Relaxed structures: Cd3Se2Te

The amount of Sb in Cd3Se2Te was varied, by putting it in place of one Se atom (site 1 of 4) in cells of 36 and 12 atoms. In each cell the atoms and the lattice relaxed.

Sb substituting for Se (site 1 of 4) in Cd3Se2Te (P3m1), 8.33% Sb, spin-polarized, relaxed in PBEsol (VASP):
{"group": "P31m", "cell": {"a": 7.619, "c": 21.805}, "sites": [["Cd", "1a", 0, 0, 0.1607], ["Cd", "1a", 0, 0, 0.5014], ["Cd", "1a", 0, 0, 0.8471], ["Cd", "2b", "1/3", "2/3", 0.1622], ["Cd", "2b", "1/3", "2/3", 0.5083], ["Cd", "2b", "1/3", "2/3", 0.8431], ["Cd", "3c", 0, 0.6577, 0.3249], ["Cd", "3c", 0, 0.6632, 0.0025], ["Cd", "3c", 0, 0.6704, 0.6641], ["Sb", "1a", 0, 0, 0.2856], ["Se", "1a", 0, 0, 0.6235], ["Se", "1a", 0, 0, 0.9667], ["Se", "2b", "1/3", "2/3", 0.2849], ["Se", "2b", "1/3", "2/3", 0.6288], ["Se", "2b", "1/3", "2/3", 0.9632], ["Se", "3c", 0, 0.6632, 0.123], ["Te", "3c", 0, 0.6606, 0.4553], ["Te", "3c", 0, 0.6696, 0.7932]]}

Sb substituting for Se (site 1 of 4) in Cd3Se2Te (P3m1), 25% Sb, spin-polarized, relaxed in PBEsol (VASP):
12
Lattice="2.1923 -3.7971 0 2.1923 3.7971 0 0 0 22.2982" pbc="T T T"
Se 2.192 -1.266 2.584
Cd 2.192 1.266 3.46
Sb 2.192 1.266 6.256
Cd 2.192 -1.266 7.5
Te 2.192 -1.266 10.286
Cd 2.192 1.266 11.413
Se 2.192 1.266 14.038
Cd 2.192 -1.266 14.874
Te 2.192 -1.266 17.677
Cd 2.192 1.266 18.797
Se 2.192 1.266 21.414
Cd 2.192 -1.266 22.253
